Relaxed structures: Al3P2As

In Al3P2As, one Al atom in 36 (site 2 of 3) was replaced by Cd, Sn or Pb. All runs used one cell of 72 atoms, in which the atoms and the lattice relaxed.

Al3P2As (Cmc21), relaxed in r2SCAN (our DFT code):
{"group": "Cmc2_1", "cell": {"a": 3.913, "b": 20.326, "c": 6.428}, "sites": [["Al", "4a", 0, 0.1143, 0.9954], ["Al", "4a", 0, 0.2226, 0.4971], ["Al", "4a", 0, 0.4416, 0.0069], ["As", "4a", 0, 0.4439, 0.626], ["P", "4a", 0, 0.1132, 0.6254], ["P", "4a", 0, 0.2237, 0.1242]]}

Al3P2As (Cmc21), relaxed in PBEsol (our DFT code):
{"group": "Cmc2_1", "cell": {"a": 3.91, "b": 20.301, "c": 6.415}, "sites": [["Al", "4a", 0, 0.1145, 0.5046], ["Al", "4a", 0, 0.2227, 0.0031], ["Al", "4a", 0, 0.4414, 0.4925], ["As", "4a", 0, 0.4439, 0.8741], ["P", "4a", 0, 0.1133, 0.8747], ["P", "4a", 0, 0.2238, 0.376]]}

Al3P2As (Cmc21), relaxed in r2SCAN+rVV10 (our DFT code):
{"group": "Cmc2_1", "cell": {"a": 3.906, "b": 20.284, "c": 6.417}, "sites": [["Al", "4a", 0, 0.1143, 0.9954], ["Al", "4a", 0, 0.2226, 0.497], ["Al", "4a", 0, 0.4416, 0.0069], ["As", "4a", 0, 0.4439, 0.626], ["P", "4a", 0, 0.1132, 0.6254], ["P", "4a", 0, 0.2237, 0.1242]]}

Al3P2As (Cmc21), relaxed in HSE06 (VASP):
{"group": "Cmc2_1", "cell": {"a": 3.91, "b": 20.307, "c": 6.416}, "sites": [["Al", "4a", 0, 0.1144, 0.5046], ["Al", "4a", 0, 0.2227, 0.0029], ["Al", "4a", 0, 0.4415, 0.4926], ["As", "4a", 0, 0.4439, 0.8741], ["P", "4a", 0, 0.1133, 0.8747], ["P", "4a", 0, 0.2237, 0.376]]}

Cd substituting for Al (site 2 of 3) in Al3P2As (Cmc21), 1 in 36, relaxed in r2SCAN (our DFT code):
72
Lattice="-11.6882 0 0 0 -0.0033 -12.9101 5.8441 -10.221 -6.4577" pbc="T T T"
P -5.835 -7.896 -16.959
P -1.957 -7.896 -16.959
P 1.948 -7.895 -16.936
Al -0.012 -9.054 -16.227
Al 3.908 -9.054 -16.227
Al -3.896 -9.036 -16.195
Al -5.845 -5.672 -16.118
Al -1.947 -5.672 -16.118
Al 1.948 -5.642 -16.131
As -0.108 -9.179 -13.799
As 4.004 -9.179 -13.799
P 1.948 -5.508 -13.78
As -3.896 -9.09 -13.732
P -5.853 -5.644 -13.714
P -1.939 -5.644 -13.714
P -7.78 -2.291 -13.727
P -3.896 -2.325 -13.735
P -0.012 -2.291 -13.727
Al -9.74 -1.189 -12.959
Al -5.835 -1.197 -12.954
Al -1.957 -1.197 -12.954
Al -5.862 -7.851 -12.855
Al -1.93 -7.851 -12.855
Al -7.805 -4.513 -12.899
Al -3.896 -4.548 -12.892
Al 0.013 -4.513 -12.899
Cd 1.948 -7.83 -12.844
P -5.855 -7.904 -10.485
P -1.937 -7.904 -10.485
P -7.801 -4.572 -10.493
P -3.896 -4.575 -10.491
P 0.009 -4.572 -10.493
As -5.841 -1.167 -10.51
As -1.951 -1.167 -10.51
As -9.74 -1.145 -10.502
P 1.948 -7.901 -10.346
Al -3.896 -9.029 -9.734
Al 0.009 -9.034 -9.685
Al 3.887 -9.034 -9.685
Al -5.851 -5.669 -9.669
Al -1.941 -5.669 -9.669
Al -3.896 -2.352 -9.652
Al -7.794 -2.35 -9.659
Al 0.002 -2.35 -9.659
Al 1.948 -5.676 -9.627
As -3.896 -9.078 -7.281
P -5.845 -5.657 -7.267
P -1.948 -5.657 -7.267
P -7.806 -2.348 -7.274
P -3.896 -2.333 -7.267
P 0.014 -2.348 -7.274
As -0.007 -9.084 -7.238
As 3.903 -9.084 -7.238
P 1.948 -5.653 -7.23
Al -9.74 -1.213 -6.491
Al -5.861 -1.235 -6.493
Al -1.931 -1.235 -6.493
Al -5.836 -7.878 -6.428
Al -1.956 -7.878 -6.428
Al 1.948 -7.88 -6.415
Al -7.791 -4.562 -6.432
Al -3.896 -4.561 -6.439
Al -0.001 -4.562 -6.432
P -7.779 -4.558 -4.041
P -3.896 -4.57 -4.034
P -0.013 -4.558 -4.041
As -9.74 -1.143 -4.042
As -5.843 -1.135 -4.043
As -1.95 -1.135 -4.043
Al -7.786 -2.335 -3.197
Al -3.896 -2.34 -3.206
Al -0.006 -2.335 -3.197

Cd substituting for Al (site 2 of 3) in Al3P2As (Cmc21), 1 in 36, relaxed in PBEsol (our DFT code):
72
Lattice="-11.6675 0 0 0 -0.0033 -12.8842 5.8337 -10.2092 -6.4447" pbc="T T T"
P -5.825 -7.884 -16.923
P -1.954 -7.884 -16.923
P 1.945 -7.881 -16.905
Al -3.889 -9.024 -16.162
Al -0.01 -9.04 -16.199
Al 3.899 -9.04 -16.199
Al -5.835 -5.665 -16.082
Al -1.944 -5.665 -16.082
Al 1.945 -5.636 -16.099
As -0.092 -9.162 -13.77
As 3.981 -9.162 -13.77
As -3.889 -9.076 -13.701
P -5.844 -5.635 -13.685
P -1.934 -5.635 -13.685
P 1.945 -5.513 -13.749
P -7.767 -2.293 -13.698
P -3.889 -2.328 -13.709
P -0.011 -2.293 -13.698
Al -7.792 -4.509 -12.871
Al -3.889 -4.545 -12.864
Al 0.014 -4.509 -12.871
Al -9.723 -1.191 -12.936
Al -5.824 -1.2 -12.932
Al -1.955 -1.2 -12.932
Al -5.857 -7.84 -12.83
Al -1.921 -7.84 -12.83
Cd 1.945 -7.817 -12.814
P -5.846 -7.893 -10.463
P -1.932 -7.893 -10.463
P -7.788 -4.569 -10.472
P -3.889 -4.573 -10.47
P 0.01 -4.569 -10.472
As -5.83 -1.166 -10.488
As -1.949 -1.166 -10.488
As -9.723 -1.143 -10.481
P 1.945 -7.888 -10.334
Al -3.889 -9.016 -9.719
Al 0.01 -9.022 -9.668
Al 3.879 -9.022 -9.668
Al -5.841 -5.662 -9.649
Al -1.937 -5.662 -9.649
Al 1.945 -5.668 -9.606
Al -7.78 -2.35 -9.638
Al -3.889 -2.354 -9.629
Al 0.002 -2.35 -9.638
As -3.889 -9.068 -7.267
P -5.835 -5.648 -7.254
P -1.944 -5.648 -7.254
P -7.793 -2.346 -7.259
P 0.014 -2.346 -7.259
As -0.008 -9.075 -7.222
As 3.897 -9.075 -7.222
P 1.945 -5.643 -7.216
P -3.889 -2.333 -7.25
Al -9.723 -1.21 -6.482
Al -5.851 -1.233 -6.484
Al -1.927 -1.233 -6.484
Al -5.825 -7.864 -6.413
Al -1.954 -7.864 -6.413
Al 1.945 -7.866 -6.404
Al -7.776 -4.556 -6.418
Al -3.889 -4.557 -6.425
Al -0.002 -4.556 -6.418
P -7.765 -4.555 -4.032
P -3.889 -4.569 -4.027
P -0.013 -4.555 -4.032
As -9.723 -1.141 -4.033
As -5.832 -1.133 -4.035
As -1.946 -1.133 -4.035
Al -7.772 -2.337 -3.189
Al -3.889 -2.343 -3.202
Al -0.006 -2.337 -3.189

Cd substituting for Al (site 2 of 3) in Al3P2As (Cmc21), 1 in 36, relaxed in r2SCAN+rVV10 (our DFT code):
72
Lattice="-11.6619 0 0 0 -0.0031 -12.8883 5.8309 -10.1999 -6.4466" pbc="T T T"
P -5.822 -7.88 -16.93
P -1.953 -7.88 -16.93
P 1.944 -7.879 -16.908
Al -3.887 -9.017 -16.166
Al -0.012 -9.035 -16.199
Al 3.899 -9.035 -16.199
Al -5.832 -5.66 -16.089
Al -1.943 -5.66 -16.089
Al 1.944 -5.63 -16.104
As -0.106 -9.159 -13.776
As 3.994 -9.159 -13.776
P 1.944 -5.499 -13.757
As -3.887 -9.07 -13.708
P -5.84 -5.632 -13.691
P -1.934 -5.632 -13.691
P -7.763 -2.287 -13.703
P -3.887 -2.321 -13.712
P -0.012 -2.287 -13.703
Al -7.787 -4.504 -12.877
Al -3.887 -4.539 -12.87
Al 0.013 -4.504 -12.877
Al -9.718 -1.186 -12.936
Al -5.822 -1.194 -12.932
Al -1.953 -1.194 -12.932
Al -5.851 -7.834 -12.833
Al -1.924 -7.834 -12.833
Cd 1.944 -7.815 -12.822
P -5.842 -7.888 -10.467
P -1.933 -7.888 -10.467
P -7.784 -4.562 -10.475
P -3.887 -4.566 -10.473
P 0.009 -4.562 -10.475
As -5.827 -1.164 -10.493
As -1.947 -1.164 -10.493
As -9.718 -1.142 -10.484
P 1.944 -7.885 -10.331
Al -3.887 -9.011 -9.717
Al 0.009 -9.016 -9.669
Al 3.878 -9.016 -9.669
Al -5.838 -5.657 -9.652
Al -1.937 -5.657 -9.652
Al 1.944 -5.664 -9.611
Al -7.776 -2.344 -9.642
Al -3.887 -2.347 -9.635
Al 0.002 -2.344 -9.642
As -3.887 -9.06 -7.269
P -5.832 -5.645 -7.256
P -1.943 -5.645 -7.256
P -7.789 -2.342 -7.262
P -3.887 -2.328 -7.254
P 0.014 -2.342 -7.262
As -0.007 -9.066 -7.226
As 3.895 -9.066 -7.226
P 1.944 -5.642 -7.219
Al -9.718 -1.209 -6.48
Al -5.848 -1.232 -6.481
Al -1.927 -1.232 -6.481
Al -5.823 -7.862 -6.416
Al -1.952 -7.862 -6.416
Al 1.944 -7.864 -6.404
Al -7.773 -4.552 -6.421
Al -3.887 -4.552 -6.428
Al -0.001 -4.552 -6.421
P -3.887 -4.561 -4.028
P -7.762 -4.549 -4.034
P -0.013 -4.549 -4.034
As -9.718 -1.14 -4.036
As -5.829 -1.132 -4.036
As -1.945 -1.132 -4.036
Al -7.769 -2.33 -3.191
Al -3.887 -2.335 -3.201
Al -0.006 -2.33 -3.191

Cd substituting for Al (site 2 of 3) in Al3P2As (Cmc21), 1 in 36, relaxed in HSE06 (VASP):
72
Lattice="-11.6739 0 0 0 -0.005 -12.8867 5.8369 -10.2153 -6.4473" pbc="T T T"
P -5.827 -7.889 -16.928
P -1.956 -7.889 -16.928
P 1.946 -7.888 -16.906
Al -3.891 -9.03 -16.172
Al -0.013 -9.047 -16.209
Al 3.904 -9.047 -16.209
Al -5.837 -5.668 -16.089
Al -1.945 -5.668 -16.089
Al 1.946 -5.637 -16.105
As -0.119 -9.183 -13.781
As 4.01 -9.183 -13.781
P 1.946 -5.502 -13.757
As -3.891 -9.091 -13.71
P -5.846 -5.64 -13.688
P -1.937 -5.64 -13.688
P -7.771 -2.294 -13.702
P -3.891 -2.328 -13.71
P -0.012 -2.294 -13.702
Al -7.796 -4.511 -12.876
Al -3.891 -4.546 -12.869
Al 0.013 -4.511 -12.876
Al -9.728 -1.193 -12.938
Al -5.828 -1.201 -12.934
Al -1.954 -1.201 -12.934
Al -5.855 -7.84 -12.827
Al -1.928 -7.84 -12.827
Cd 1.946 -7.827 -12.823
P -5.848 -7.897 -10.463
P -1.935 -7.897 -10.463
P -7.792 -4.57 -10.473
P -3.891 -4.573 -10.471
P 0.01 -4.57 -10.473
As -5.834 -1.167 -10.491
As -1.949 -1.167 -10.491
As -9.728 -1.145 -10.483
P 1.946 -7.895 -10.323
Al -3.891 -9.022 -9.719
Al 0.01 -9.026 -9.668
Al 3.882 -9.026 -9.668
Al -5.844 -5.663 -9.652
Al -1.939 -5.663 -9.652
Al 1.946 -5.671 -9.608
Al -7.785 -2.351 -9.642
Al -3.891 -2.352 -9.634
Al 0.002 -2.351 -9.642
As -3.891 -9.074 -7.268
P -5.837 -5.654 -7.254
P -1.946 -5.654 -7.254
P -7.797 -2.352 -7.261
P 0.015 -2.352 -7.261
P -3.891 -2.335 -7.252
As -0.008 -9.08 -7.222
As 3.899 -9.08 -7.222
P 1.946 -5.652 -7.216
Al -9.728 -1.22 -6.481
Al -5.856 -1.244 -6.482
Al -1.926 -1.244 -6.482
Al -5.827 -7.873 -6.417
Al -1.955 -7.873 -6.417
Al 1.946 -7.876 -6.405
Al -7.782 -4.563 -6.421
Al -3.891 -4.561 -6.428
Al -0.001 -4.563 -6.421
P -7.769 -4.555 -4.034
P -3.891 -4.567 -4.027
P -0.013 -4.555 -4.034
As -9.728 -1.141 -4.034
As -5.836 -1.133 -4.034
As -1.947 -1.133 -4.034
Al -7.777 -2.335 -3.191
Al -3.891 -2.339 -3.202
Al -0.006 -2.335 -3.191

Sn substituting for Al (site 2 of 3) in Al3P2As (Cmc21), 1 in 36, relaxed in r2SCAN (our DFT code):
72
Lattice="-11.8049 0 0 0 -0.0016 -12.8678 5.9025 -10.1764 -6.4352" pbc="T T T"
P -5.888 -7.866 -16.903
P -1.982 -7.866 -16.903
P 1.967 -7.877 -16.856
Al -0.032 -8.998 -16.177
Al 3.967 -8.998 -16.177
Al -3.935 -8.986 -16.132
Al -5.898 -5.644 -16.069
Al -1.972 -5.644 -16.069
Al 1.967 -5.614 -16.102
As -0.202 -9.126 -13.743
As 4.137 -9.126 -13.743
As -3.935 -9.045 -13.683
P -5.9 -5.617 -13.666
P -1.97 -5.617 -13.666
P 1.967 -5.454 -13.722
P -7.861 -2.285 -13.676
P -3.935 -2.295 -13.681
P -0.009 -2.285 -13.676
Sn 1.967 -7.895 -12.896
Al -3.935 -4.523 -12.856
Al -9.837 -1.195 -12.911
Al -5.897 -1.188 -12.917
Al -1.973 -1.188 -12.917
Al -5.853 -7.834 -12.824
Al -2.017 -7.834 -12.824
Al -7.848 -4.501 -12.845
Al -0.022 -4.501 -12.845
P -3.935 -4.553 -10.454
As -5.901 -1.158 -10.469
As -1.969 -1.158 -10.469
As -9.837 -1.145 -10.458
P -5.9 -7.872 -10.45
P -1.97 -7.872 -10.45
P -7.872 -4.556 -10.447
P 0.002 -4.556 -10.447
P 1.967 -7.876 -10.316
Al -3.935 -8.986 -9.695
Al -0.019 -8.996 -9.669
Al 3.954 -8.996 -9.669
Al -5.9 -5.639 -9.633
Al -1.97 -5.639 -9.633
Al 1.967 -5.623 -9.601
Al -7.87 -2.326 -9.622
Al -3.935 -2.327 -9.623
Al 0 -2.326 -9.622
As -3.935 -9.038 -7.246
As -0.006 -9.027 -7.222
As 3.941 -9.027 -7.222
P -5.898 -5.617 -7.236
P -1.972 -5.617 -7.236
P 1.967 -5.629 -7.206
P -7.885 -2.328 -7.242
P -3.935 -2.294 -7.239
P 0.015 -2.328 -7.242
Al -9.837 -1.197 -6.475
Al -5.929 -1.238 -6.471
Al -1.941 -1.238 -6.471
Al 1.967 -7.856 -6.388
Al -5.889 -7.844 -6.41
Al -1.981 -7.844 -6.41
Al -7.869 -4.544 -6.414
Al -3.935 -4.528 -6.417
Al -0.001 -4.544 -6.414
P -7.856 -4.551 -4.02
P -3.935 -4.552 -4.016
P -0.014 -4.551 -4.02
As -9.837 -1.144 -4.024
As -5.904 -1.143 -4.024
As -1.966 -1.143 -4.024
Al -7.872 -2.327 -3.188
Al -3.935 -2.324 -3.191
Al 0.002 -2.327 -3.188

Sn substituting for Al (site 2 of 3) in Al3P2As (Cmc21), 1 in 36, relaxed in PBEsol (our DFT code):
72
Lattice="-11.7883 0 0 0 -0.0004 -12.8251 5.8941 -10.1687 -6.4129" pbc="T T T"
P -5.882 -7.858 -16.842
P -1.976 -7.858 -16.842
P 1.965 -7.864 -16.805
Al -3.929 -8.977 -16.086
Al -0.023 -8.987 -16.134
Al 3.952 -8.987 -16.134
Al 1.965 -5.608 -16.051
Al -5.891 -5.638 -16.015
Al -1.968 -5.638 -16.015
As -0.176 -9.115 -13.691
As 4.105 -9.115 -13.691
P 1.965 -5.453 -13.669
As -3.929 -9.033 -13.637
P -5.893 -5.608 -13.619
P -1.966 -5.608 -13.619
P -7.853 -2.287 -13.63
P -3.929 -2.298 -13.632
P -0.006 -2.287 -13.63
Al -9.824 -1.197 -12.873
Al -5.889 -1.191 -12.88
Al -1.97 -1.191 -12.88
Sn 1.965 -7.873 -12.845
Al -5.848 -7.82 -12.779
Al -2.011 -7.82 -12.779
Al -7.833 -4.496 -12.798
Al -3.929 -4.522 -12.811
Al -0.026 -4.496 -12.798
P -5.892 -7.862 -10.411
P -1.967 -7.862 -10.411
P -7.859 -4.553 -10.409
P -3.929 -4.554 -10.417
P 0 -4.553 -10.409
As -5.891 -1.156 -10.433
As -1.968 -1.156 -10.433
As -9.824 -1.144 -10.422
P 1.965 -7.869 -10.286
Al -3.929 -8.977 -9.665
Al -0.024 -8.99 -9.641
Al 3.953 -8.99 -9.641
Al -5.891 -5.634 -9.598
Al -1.968 -5.634 -9.598
Al 1.965 -5.612 -9.576
Al -7.858 -2.324 -9.59
Al -3.929 -2.332 -9.592
Al -0.001 -2.324 -9.59
As -3.929 -9.031 -7.218
As -0.005 -9.022 -7.195
As 3.934 -9.022 -7.195
P -5.891 -5.61 -7.209
P -1.968 -5.61 -7.209
P 1.965 -5.618 -7.189
P -7.873 -2.321 -7.215
P -3.929 -2.302 -7.214
P 0.014 -2.321 -7.215
Al -9.824 -1.195 -6.456
Al -5.882 -7.834 -6.389
Al -1.976 -7.834 -6.389
Al 1.965 -7.842 -6.374
Al -7.858 -4.538 -6.395
Al -3.929 -4.53 -6.393
Al -0.001 -4.538 -6.395
Al -5.913 -1.244 -6.448
Al -1.946 -1.244 -6.448
P -7.845 -4.552 -4.006
P -3.929 -4.554 -4
P -0.014 -4.552 -4.006
As -9.824 -1.142 -4.008
As -5.896 -1.145 -4.005
As -1.963 -1.145 -4.005
Al -7.864 -2.333 -3.179
Al -3.929 -2.331 -3.178
Al 0.005 -2.333 -3.179

Sn substituting for Al (site 2 of 3) in Al3P2As (Cmc21), 1 in 36, relaxed in r2SCAN+rVV10 (our DFT code):
72
Lattice="-11.7834 0 0 0 -0.0017 -12.843 5.8917 -10.1525 -6.4228" pbc="T T T"
P -5.877 -7.848 -16.871
P -1.978 -7.848 -16.871
P 1.964 -7.86 -16.823
Al -3.928 -8.965 -16.101
Al -0.031 -8.976 -16.147
Al 3.959 -8.976 -16.147
Al 1.964 -5.601 -16.07
Al -5.887 -5.631 -16.037
Al -1.968 -5.631 -16.037
As -0.2 -9.103 -13.716
As 4.128 -9.103 -13.716
As -3.928 -9.023 -13.657
P 1.964 -5.446 -13.694
P -3.928 -2.289 -13.654
P -5.888 -5.603 -13.64
P -1.967 -5.603 -13.64
P -7.847 -2.281 -13.65
P -0.008 -2.281 -13.65
Sn 1.964 -7.878 -12.873
Al -9.819 -1.194 -12.886
Al -5.886 -1.185 -12.892
Al -1.969 -1.185 -12.892
Al -5.842 -7.814 -12.798
Al -2.014 -7.814 -12.798
Al -7.833 -4.492 -12.819
Al -3.928 -4.512 -12.831
Al -0.022 -4.492 -12.819
P -5.889 -7.853 -10.429
P -1.966 -7.853 -10.429
P -7.858 -4.546 -10.427
P -3.928 -4.543 -10.434
P 0.002 -4.546 -10.427
As -5.89 -1.155 -10.449
As -1.966 -1.155 -10.449
As -9.819 -1.142 -10.438
P 1.964 -7.859 -10.302
Al -3.928 -8.966 -9.676
Al -0.02 -8.975 -9.652
Al 3.948 -8.975 -9.652
Al -5.889 -5.625 -9.613
Al -1.967 -5.625 -9.613
Al 1.964 -5.609 -9.584
Al -7.856 -2.32 -9.604
Al -3.928 -2.321 -9.604
Al 0 -2.32 -9.604
As -3.928 -9.018 -7.232
As -0.006 -9.006 -7.209
As 3.934 -9.006 -7.209
P -5.887 -5.603 -7.222
P -1.968 -5.603 -7.222
P 1.964 -5.616 -7.194
P -7.87 -2.321 -7.228
P -3.928 -2.287 -7.225
P 0.015 -2.321 -7.228
Al -9.819 -1.194 -6.462
Al -5.918 -1.235 -6.457
Al -1.938 -1.235 -6.457
Al -5.878 -7.826 -6.398
Al -1.977 -7.826 -6.398
Al 1.964 -7.838 -6.375
Al -7.855 -4.534 -6.401
Al -3.928 -4.517 -6.404
Al -0.001 -4.534 -6.401
P -7.842 -4.541 -4.012
P -3.928 -4.542 -4.009
P -0.014 -4.541 -4.012
As -9.819 -1.141 -4.017
As -5.894 -1.141 -4.016
As -1.962 -1.141 -4.016
Al -7.859 -2.322 -3.181
Al -3.928 -2.319 -3.184
Al 0.003 -2.322 -3.181

Sn substituting for Al (site 2 of 3) in Al3P2As (Cmc21), 1 in 36, relaxed in HSE06 (VASP):
72
Lattice="-11.7964 0 0 0 -0.0029 -12.8367 5.8982 -10.1667 -6.4206" pbc="T T T"
P -5.884 -7.859 -16.861
P -1.98 -7.859 -16.861
P 1.966 -7.869 -16.815
Al -3.932 -8.977 -16.097
Al -0.031 -8.987 -16.142
Al 3.963 -8.987 -16.142
Al 1.966 -5.609 -16.064
Al -5.894 -5.64 -16.03
Al -1.97 -5.64 -16.03
As -0.196 -9.114 -13.706
As 4.128 -9.114 -13.706
As -3.932 -9.038 -13.65
P 1.966 -5.455 -13.685
P -5.895 -5.611 -13.632
P -1.969 -5.611 -13.632
P -7.856 -2.287 -13.642
P -3.932 -2.296 -13.646
P -0.009 -2.287 -13.642
Sn 1.966 -7.885 -12.87
Al -9.83 -1.2 -12.883
Al -5.893 -1.19 -12.889
Al -1.972 -1.19 -12.889
Al -5.847 -7.825 -12.792
Al -2.017 -7.825 -12.792
Al -7.841 -4.499 -12.813
Al -3.932 -4.52 -12.825
Al -0.023 -4.499 -12.813
P -5.895 -7.862 -10.423
P -1.969 -7.862 -10.423
P -7.866 -4.553 -10.42
P -3.932 -4.55 -10.427
P 0.002 -4.553 -10.42
As -5.896 -1.157 -10.442
As -1.968 -1.157 -10.442
As -9.83 -1.145 -10.432
P 1.966 -7.868 -10.303
Al -3.932 -8.976 -9.674
Al -0.02 -8.986 -9.653
Al 3.952 -8.986 -9.653
Al -5.895 -5.633 -9.609
Al -1.969 -5.633 -9.609
Al 1.966 -5.617 -9.582
Al -7.864 -2.325 -9.599
Al -3.932 -2.327 -9.6
Al 0 -2.325 -9.599
As -3.932 -9.031 -7.227
As -0.005 -9.018 -7.206
As 3.937 -9.018 -7.206
P -5.894 -5.611 -7.217
P -1.971 -5.611 -7.217
P 1.966 -5.624 -7.191
P -7.879 -2.327 -7.224
P -3.932 -2.294 -7.221
P 0.015 -2.327 -7.224
Al -9.83 -1.199 -6.462
Al -5.925 -1.24 -6.458
Al -1.939 -1.24 -6.458
Al -5.885 -7.835 -6.396
Al -1.979 -7.835 -6.396
Al 1.966 -7.847 -6.374
Al -7.864 -4.541 -6.4
Al -3.932 -4.525 -6.401
Al -0.001 -4.541 -6.4
P -7.851 -4.548 -4.01
P -3.932 -4.549 -4.005
P -0.014 -4.548 -4.01
As -9.83 -1.143 -4.013
As -5.901 -1.144 -4.012
As -1.964 -1.144 -4.012
Al -7.868 -2.329 -3.18
Al -3.932 -2.325 -3.183
Al 0.004 -2.329 -3.18

Pb substituting for Al (site 2 of 3) in Al3P2As (Cmc21), 1 in 36, relaxed in r2SCAN (our DFT code):
72
Lattice="-11.7909 0 0 0 -0.0002 -12.8931 5.8955 -10.2009 -6.4467" pbc="T T T"
P -5.877 -7.877 -16.941
P -1.984 -7.877 -16.941
P 1.965 -7.89 -16.882
Al -3.93 -9.006 -16.159
Al -0.037 -9.026 -16.22
Al 3.967 -9.026 -16.22
Al -5.891 -5.655 -16.098
Al -1.97 -5.655 -16.098
Al 1.965 -5.613 -16.14
As -0.268 -9.198 -13.805
As 4.198 -9.198 -13.805
P 1.965 -5.38 -13.781
As -3.93 -9.067 -13.706
P -5.896 -5.63 -13.691
P -1.964 -5.63 -13.691
P -7.845 -2.273 -13.705
P -3.93 -2.303 -13.713
P -0.015 -2.273 -13.705
Pb 1.965 -7.916 -12.925
Al -7.838 -4.489 -12.874
Al -3.93 -4.532 -12.881
Al -0.023 -4.489 -12.874
Al -9.826 -1.188 -12.935
Al -5.886 -1.187 -12.938
Al -1.975 -1.187 -12.938
Al -5.849 -7.853 -12.846
Al -2.012 -7.853 -12.846
P -5.898 -7.89 -10.468
P -1.963 -7.89 -10.468
P -7.865 -4.566 -10.47
P -3.93 -4.563 -10.476
P 0.005 -4.566 -10.47
As -5.893 -1.167 -10.493
As -1.968 -1.167 -10.493
As -9.826 -1.142 -10.478
P 1.965 -7.895 -10.25
Al -3.93 -9.008 -9.717
Al -0.02 -9.019 -9.663
Al 3.95 -9.019 -9.663
Al -5.895 -5.653 -9.654
Al -1.966 -5.653 -9.654
Al 1.965 -5.636 -9.604
Al -7.862 -2.336 -9.642
Al -3.93 -2.336 -9.639
Al 0.002 -2.336 -9.642
As -3.93 -9.059 -7.266
P -5.891 -5.635 -7.255
P -1.969 -5.635 -7.255
P -7.883 -2.35 -7.259
P 0.022 -2.35 -7.259
P -3.93 -2.305 -7.252
As -0.011 -9.052 -7.215
As 3.941 -9.052 -7.215
P 1.965 -5.646 -7.208
Al -5.931 -1.253 -6.485
Al -1.93 -1.253 -6.485
Al -9.826 -1.204 -6.488
Al -5.877 -7.86 -6.422
Al -1.984 -7.86 -6.422
Al 1.965 -7.874 -6.393
Al -7.86 -4.56 -6.425
Al -0.001 -4.56 -6.425
Al -3.93 -4.541 -6.431
P -7.841 -4.554 -4.033
P -3.93 -4.559 -4.026
P -0.02 -4.554 -4.033
As -9.826 -1.145 -4.034
As -5.896 -1.138 -4.034
As -1.965 -1.138 -4.034
Al -7.859 -2.328 -3.194
Al -3.93 -2.328 -3.201
Al -0.002 -2.328 -3.194

Pb substituting for Al (site 2 of 3) in Al3P2As (Cmc21), 1 in 36, relaxed in PBEsol (our DFT code):
72
Lattice="-11.7813 0 0 0 -0.0002 -12.8616 5.8906 -10.183 -6.431" pbc="T T T"
P -5.87 -7.86 -16.898
P -1.984 -7.86 -16.898
P 1.964 -7.874 -16.845
Al -0.036 -9.005 -16.19
Al 3.963 -9.005 -16.19
Al -3.927 -8.988 -16.122
Al -5.885 -5.644 -16.056
Al -1.969 -5.644 -16.056
Al 1.964 -5.605 -16.103
As -0.269 -9.176 -13.773
As 4.196 -9.176 -13.773
As -3.927 -9.053 -13.671
P -5.89 -5.615 -13.656
P -1.965 -5.615 -13.656
P 1.964 -5.379 -13.746
P -7.84 -2.275 -13.67
P -3.927 -2.299 -13.68
P -0.014 -2.275 -13.67
Pb 1.964 -7.905 -12.895
Al -9.818 -1.194 -12.907
Al -5.881 -1.19 -12.911
Al -1.973 -1.19 -12.911
Al -5.841 -7.831 -12.811
Al -2.013 -7.831 -12.811
Al -7.831 -4.487 -12.839
Al -3.927 -4.522 -12.848
Al -0.023 -4.487 -12.839
As -5.887 -1.165 -10.466
As -1.967 -1.165 -10.466
As -9.818 -1.141 -10.452
P -5.893 -7.873 -10.439
P -1.961 -7.873 -10.439
P -7.859 -4.561 -10.443
P -3.927 -4.557 -10.45
P 0.005 -4.561 -10.443
P 1.964 -7.88 -10.229
Al -3.927 -8.989 -9.697
Al -0.021 -9.002 -9.644
Al 3.948 -9.002 -9.644
Al -5.889 -5.64 -9.629
Al -1.965 -5.64 -9.629
Al 1.964 -5.624 -9.58
Al -7.856 -2.333 -9.618
Al -3.927 -2.335 -9.613
Al 0.001 -2.333 -9.618
As -3.927 -9.047 -7.248
As -0.013 -9.036 -7.197
As 3.94 -9.036 -7.197
P -5.885 -5.619 -7.236
P -1.969 -5.619 -7.236
P 1.964 -5.633 -7.189
P -7.876 -2.346 -7.24
P -3.927 -2.301 -7.232
P 0.022 -2.346 -7.24
Al -5.925 -1.252 -6.472
Al -1.929 -1.252 -6.472
Al -9.818 -1.204 -6.474
Al 1.964 -7.858 -6.382
Al -5.869 -7.842 -6.406
Al -1.985 -7.842 -6.406
Al -7.852 -4.553 -6.408
Al -0.002 -4.553 -6.408
Al -3.927 -4.532 -6.413
P -7.833 -4.551 -4.021
P -3.927 -4.555 -4.015
P -0.021 -4.551 -4.021
As -9.818 -1.144 -4.023
As -5.892 -1.138 -4.023
As -1.962 -1.138 -4.023
Al -7.854 -2.33 -3.185
Al -3.927 -2.328 -3.194
Al 0 -2.33 -3.185
